Relaxed structures: Al5N2P2As

A uniaxial stress strained Al5N2P2As along [1-100]. Positive strain is tensile. Indices refer to the conventional cell of the ordered crystal (R3m). The atoms and the rest of the lattice relaxed, so that the only stress is the imposed one.

Al5N2P2As (R3m), relaxed in r2SCAN:
{"group": "R3m", "cell": {"a": 3.586, "c": 44.636}, "sites": [["Al", "3a", 0, 0, 0.1991], ["Al", "3a", 0, 0, 0.4052], ["Al", "3a", 0, 0, 0.5865], ["Al", "3a", 0, 0, 0.8121], ["Al", "3a", 0, 0, 0.9939], ["As", "3a", 0, 0, 0.351], ["N", "3a", 0, 0, 0.1571], ["N", "3a", 0, 0, 0.5441], ["P", "3a", 0, 0, 0.7596], ["P", "3a", 0, 0, 0.9414]]}

Al5N2P2As (R3m), relaxed in r2SCAN+rVV10:
{"group": "R3m", "cell": {"a": 3.578, "c": 44.6}, "sites": [["Al", "3a", 0, 0, 0.0061], ["Al", "3a", 0, 0, 0.1879], ["Al", "3a", 0, 0, 0.4136], ["Al", "3a", 0, 0, 0.5948], ["Al", "3a", 0, 0, 0.8009], ["As", "3a", 0, 0, 0.649], ["N", "3a", 0, 0, 0.4559], ["N", "3a", 0, 0, 0.8429], ["P", "3a", 0, 0, 0.0585], ["P", "3a", 0, 0, 0.2403]]}

Al5N2P2As (R3m), relaxed in HSE03:
{"group": "R3m", "cell": {"a": 3.581, "c": 44.684}, "sites": [["Al", "3a", 0, 0, 0.0063], ["Al", "3a", 0, 0, 0.1877], ["Al", "3a", 0, 0, 0.4137], ["Al", "3a", 0, 0, 0.5947], ["Al", "3a", 0, 0, 0.8009], ["As", "3a", 0, 0, 0.649], ["N", "3a", 0, 0, 0.4559], ["N", "3a", 0, 0, 0.8428], ["P", "3a", 0, 0, 0.0587], ["P", "3a", 0, 0, 0.2402]]}

Al5N2P2As (R3m), relaxed in HSE06:
{"group": "R3m", "cell": {"a": 3.579, "c": 44.653}, "sites": [["Al", "3a", 0, 0, 0.0062], ["Al", "3a", 0, 0, 0.1878], ["Al", "3a", 0, 0, 0.4137], ["Al", "3a", 0, 0, 0.5948], ["Al", "3a", 0, 0, 0.8009], ["As", "3a", 0, 0, 0.649], ["N", "3a", 0, 0, 0.4559], ["N", "3a", 0, 0, 0.8428], ["P", "3a", 0, 0, 0.0587], ["P", "3a", 0, 0, 0.2402]]}

Al5N2P2As (R3m), -1% uniaxial strain along [1-100], relaxed in r2SCAN:
{"group": "Cm", "cell": {"a": 6.149, "b": 3.601, "c": 15.031, "beta": 97.6}, "sites": [["Al", "2a", 0.0073, 0, 0.0185], ["Al", "2a", 0.0961, 0.5, 0.7846], ["Al", "2a", 0.1862, 0, 0.5637], ["Al", "2a", 0.2998, 0.5, 0.4028], ["Al", "2a", 0.4141, 0, 0.2407], ["As", "2a", 0.1482, 0.5, 0.9469], ["N", "2a", 0.3435, 0.5, 0.5286], ["N", "2a", 0.457, 0, 0.3676], ["P", "2a", 0.0576, 0, 0.1756], ["P", "2a", 0.2402, 0, 0.721]]}

Al5N2P2As (R3m), -1% uniaxial strain along [1-100], relaxed in PBEsol:
{"group": "Cm", "cell": {"a": 6.121, "b": 3.584, "c": 15.097, "beta": 97.51}, "sites": [["Al", "2a", 0.008, 0, 0.0204], ["Al", "2a", 0.0962, 0.5, 0.7835], ["Al", "2a", 0.1865, 0, 0.5622], ["Al", "2a", 0.3001, 0.5, 0.4028], ["Al", "2a", 0.4141, 0, 0.2424], ["As", "2a", 0.1477, 0.5, 0.9458], ["N", "2a", 0.3434, 0.5, 0.5286], ["N", "2a", 0.4567, 0, 0.3687], ["P", "2a", 0.0572, 0, 0.176], ["P", "2a", 0.2401, 0, 0.7194]]}

Al5N2P2As (R3m), -1% uniaxial strain along [1-100], relaxed in r2SCAN+rVV10:
{"group": "Cm", "cell": {"a": 6.136, "b": 3.593, "c": 15.019, "beta": 97.58}, "sites": [["Al", "2a", 0.0073, 0, 0.0186], ["Al", "2a", 0.0962, 0.5, 0.7846], ["Al", "2a", 0.1864, 0, 0.5636], ["Al", "2a", 0.2999, 0.5, 0.4028], ["Al", "2a", 0.4141, 0, 0.2409], ["As", "2a", 0.1482, 0.5, 0.9467], ["N", "2a", 0.3435, 0.5, 0.5287], ["N", "2a", 0.4568, 0, 0.3678], ["P", "2a", 0.0575, 0, 0.1755], ["P", "2a", 0.2402, 0, 0.7208]]}

Al5N2P2As (R3m), -1% uniaxial strain along [1-100], relaxed in HSE06:
{"group": "Cm", "cell": {"a": 6.137, "b": 3.594, "c": 15.037, "beta": 97.58}, "sites": [["Al", "2a", 0.0073, 0, 0.0189], ["Al", "2a", 0.0961, 0.5, 0.7844], ["Al", "2a", 0.1862, 0, 0.5633], ["Al", "2a", 0.2999, 0.5, 0.4028], ["Al", "2a", 0.4142, 0, 0.2413], ["As", "2a", 0.1482, 0.5, 0.9468], ["N", "2a", 0.3434, 0.5, 0.5284], ["N", "2a", 0.4569, 0, 0.3678], ["P", "2a", 0.0576, 0, 0.1759], ["P", "2a", 0.2401, 0, 0.7205]]}

Al5N2P2As (R3m), -2% uniaxial strain along [1-100], relaxed in r2SCAN:
{"group": "Cm", "cell": {"a": 6.087, "b": 3.615, "c": 15.04, "beta": 97.24}, "sites": [["Al", "2a", 0.0081, 0, 0.0187], ["Al", "2a", 0.0975, 0.5, 0.7847], ["Al", "2a", 0.1853, 0, 0.5637], ["Al", "2a", 0.2991, 0.5, 0.4029], ["Al", "2a", 0.4145, 0, 0.2409], ["As", "2a", 0.1474, 0.5, 0.9467], ["N", "2a", 0.344, 0.5, 0.5285], ["N", "2a", 0.4576, 0, 0.3676], ["P", "2a", 0.0566, 0, 0.1755], ["P", "2a", 0.2401, 0, 0.7208]]}

Al5N2P2As (R3m), -2% uniaxial strain along [1-100], relaxed in PBEsol:
{"group": "Cm", "cell": {"a": 6.059, "b": 3.598, "c": 15.109, "beta": 97.14}, "sites": [["Al", "2a", 0.0092, 0, 0.0207], ["Al", "2a", 0.098, 0.5, 0.7835], ["Al", "2a", 0.186, 0, 0.5622], ["Al", "2a", 0.2995, 0.5, 0.4029], ["Al", "2a", 0.414, 0, 0.2427], ["As", "2a", 0.1467, 0.5, 0.9456], ["N", "2a", 0.3437, 0.5, 0.5286], ["N", "2a", 0.4568, 0, 0.3688], ["P", "2a", 0.0556, 0, 0.176], ["P", "2a", 0.2404, 0, 0.7191]]}

Al5N2P2As (R3m), -2% uniaxial strain along [1-100], relaxed in r2SCAN+rVV10:
{"group": "Cm", "cell": {"a": 6.074, "b": 3.606, "c": 15.027, "beta": 97.21}, "sites": [["Al", "2a", 0.0082, 0, 0.0189], ["Al", "2a", 0.0976, 0.5, 0.7846], ["Al", "2a", 0.1855, 0, 0.5636], ["Al", "2a", 0.2992, 0.5, 0.4029], ["Al", "2a", 0.4144, 0, 0.2411], ["As", "2a", 0.1474, 0.5, 0.9465], ["N", "2a", 0.3439, 0.5, 0.5286], ["N", "2a", 0.4573, 0, 0.3678], ["P", "2a", 0.0564, 0, 0.1754], ["P", "2a", 0.2402, 0, 0.7205]]}

Al5N2P2As (R3m), -2% uniaxial strain along [1-100], relaxed in HSE06:
{"group": "Cm", "cell": {"a": 6.075, "b": 3.608, "c": 15.046, "beta": 97.22}, "sites": [["Al", "2a", 0.0081, 0, 0.0191], ["Al", "2a", 0.0976, 0.5, 0.7845], ["Al", "2a", 0.1854, 0, 0.5633], ["Al", "2a", 0.2992, 0.5, 0.4029], ["Al", "2a", 0.4144, 0, 0.2415], ["As", "2a", 0.1474, 0.5, 0.9466], ["N", "2a", 0.3439, 0.5, 0.5283], ["N", "2a", 0.4574, 0, 0.3678], ["P", "2a", 0.0564, 0, 0.1758], ["P", "2a", 0.2401, 0, 0.7203]]}

Al5N2P2As (R3m), -3% uniaxial strain along [1-100], relaxed in r2SCAN:
{"group": "Cm", "cell": {"a": 6.025, "b": 3.629, "c": 15.046, "beta": 96.83}, "sites": [["Al", "2a", 0.0089, 0, 0.019], ["Al", "2a", 0.0988, 0.5, 0.7847], ["Al", "2a", 0.1848, 0, 0.5637], ["Al", "2a", 0.2986, 0.5, 0.403], ["Al", "2a", 0.4148, 0, 0.2412], ["As", "2a", 0.1466, 0.5, 0.9465], ["N", "2a", 0.3443, 0.5, 0.5285], ["N", "2a", 0.4578, 0, 0.3676], ["P", "2a", 0.0554, 0, 0.1754], ["P", "2a", 0.2401, 0, 0.7205]]}

Al5N2P2As (R3m), -3% uniaxial strain along [1-100], relaxed in PBEsol:
{"group": "Cm", "cell": {"a": 5.997, "b": 3.612, "c": 15.116, "beta": 96.74}, "sites": [["Al", "2a", 0.0103, 0, 0.0211], ["Al", "2a", 0.0998, 0.5, 0.7835], ["Al", "2a", 0.1859, 0, 0.5621], ["Al", "2a", 0.299, 0.5, 0.4029], ["Al", "2a", 0.4139, 0, 0.2429], ["As", "2a", 0.1456, 0.5, 0.9454], ["N", "2a", 0.344, 0.5, 0.5285], ["N", "2a", 0.4567, 0, 0.3688], ["P", "2a", 0.0539, 0, 0.1759], ["P", "2a", 0.2408, 0, 0.7188]]}

Al5N2P2As (R3m), -3% uniaxial strain along [1-100], relaxed in r2SCAN+rVV10:
{"group": "Cm", "cell": {"a": 6.012, "b": 3.62, "c": 15.034, "beta": 96.79}, "sites": [["Al", "2a", 0.0089, 0, 0.0192], ["Al", "2a", 0.099, 0.5, 0.7847], ["Al", "2a", 0.1851, 0, 0.5636], ["Al", "2a", 0.2988, 0.5, 0.403], ["Al", "2a", 0.4146, 0, 0.2414], ["As", "2a", 0.1465, 0.5, 0.9463], ["N", "2a", 0.3442, 0.5, 0.5285], ["N", "2a", 0.4574, 0, 0.3678], ["P", "2a", 0.0552, 0, 0.1754], ["P", "2a", 0.2403, 0, 0.7203]]}

Al5N2P2As (R3m), -3% uniaxial strain along [1-100], relaxed in HSE03:
{"group": "Cm", "cell": {"a": 6.017, "b": 3.624, "c": 15.061, "beta": 96.82}, "sites": [["Al", "2a", 0.009, 0, 0.0194], ["Al", "2a", 0.099, 0.5, 0.7845], ["Al", "2a", 0.185, 0, 0.5633], ["Al", "2a", 0.2987, 0.5, 0.4029], ["Al", "2a", 0.4146, 0, 0.2417], ["As", "2a", 0.1465, 0.5, 0.9464], ["N", "2a", 0.3443, 0.5, 0.5282], ["N", "2a", 0.4576, 0, 0.3679], ["P", "2a", 0.0552, 0, 0.1757], ["P", "2a", 0.2402, 0, 0.72]]}

Al5N2P2As (R3m), -3% uniaxial strain along [1-100], relaxed in HSE06:
{"group": "Cm", "cell": {"a": 6.014, "b": 3.622, "c": 15.052, "beta": 96.82}, "sites": [["Al", "2a", 0.0088, 0, 0.0193], ["Al", "2a", 0.0991, 0.5, 0.7846], ["Al", "2a", 0.1851, 0, 0.5633], ["Al", "2a", 0.2987, 0.5, 0.4029], ["Al", "2a", 0.4145, 0, 0.2417], ["As", "2a", 0.1465, 0.5, 0.9464], ["N", "2a", 0.3444, 0.5, 0.5282], ["N", "2a", 0.4576, 0, 0.3678], ["P", "2a", 0.0551, 0, 0.1757], ["P", "2a", 0.2402, 0, 0.72]]}

Al5N2P2As (R3m), -3% uniaxial strain along [1-100], other dimensions held, relaxed in r2SCAN:
{"group": "Cm", "cell": {"a": 6.025, "b": 3.586, "c": 15.014, "beta": 97.69}, "sites": [["Al", "2a", 0.0088, 0, 0.0191], ["Al", "2a", 0.1007, 0.5, 0.7848], ["Al", "2a", 0.1877, 0, 0.5636], ["Al", "2a", 0.2988, 0.5, 0.4029], ["Al", "2a", 0.4121, 0, 0.2414], ["As", "2a", 0.1459, 0.5, 0.9462], ["N", "2a", 0.3454, 0.5, 0.5286], ["N", "2a", 0.4565, 0, 0.3679], ["P", "2a", 0.0525, 0, 0.1752], ["P", "2a", 0.2416, 0, 0.7202]]}

Al5N2P2As (R3m), -3% uniaxial strain along [1-100], other dimensions held, relaxed in PBEsol:
{"group": "Cm", "cell": {"a": 5.997, "b": 3.569, "c": 15.075, "beta": 97.62}, "sites": [["Al", "2a", 0.0105, 0, 0.0213], ["Al", "2a", 0.1025, 0.5, 0.7836], ["Al", "2a", 0.1886, 0, 0.5619], ["Al", "2a", 0.2988, 0.5, 0.4029], ["Al", "2a", 0.4106, 0, 0.2432], ["As", "2a", 0.1454, 0.5, 0.945], ["N", "2a", 0.3452, 0.5, 0.5287], ["N", "2a", 0.4552, 0, 0.3692], ["P", "2a", 0.0502, 0, 0.1758], ["P", "2a", 0.243, 0, 0.7184]]}

Al5N2P2As (R3m), -3% uniaxial strain along [1-100], other dimensions held, relaxed in r2SCAN+rVV10:
{"group": "Cm", "cell": {"a": 6.012, "b": 3.578, "c": 15.0, "beta": 97.68}, "sites": [["Al", "2a", 0.0089, 0, 0.0193], ["Al", "2a", 0.1012, 0.5, 0.7848], ["Al", "2a", 0.1881, 0, 0.5635], ["Al", "2a", 0.2989, 0.5, 0.4029], ["Al", "2a", 0.4118, 0, 0.2416], ["As", "2a", 0.1457, 0.5, 0.946], ["N", "2a", 0.3454, 0.5, 0.5287], ["N", "2a", 0.4561, 0, 0.3681], ["P", "2a", 0.052, 0, 0.1752], ["P", "2a", 0.242, 0, 0.72]]}

Al5N2P2As (R3m), -3% uniaxial strain along [1-100], other dimensions held, relaxed in HSE06:
{"group": "Cm", "cell": {"a": 6.013, "b": 3.579, "c": 15.017, "beta": 97.67}, "sites": [["Al", "2a", 0.0086, 0, 0.0194], ["Al", "2a", 0.1013, 0.5, 0.7847], ["Al", "2a", 0.1879, 0, 0.5632], ["Al", "2a", 0.2988, 0.5, 0.4029], ["Al", "2a", 0.4119, 0, 0.2418], ["As", "2a", 0.1458, 0.5, 0.9461], ["N", "2a", 0.3453, 0.5, 0.5284], ["N", "2a", 0.4563, 0, 0.3682], ["P", "2a", 0.0521, 0, 0.1755], ["P", "2a", 0.242, 0, 0.7197]]}
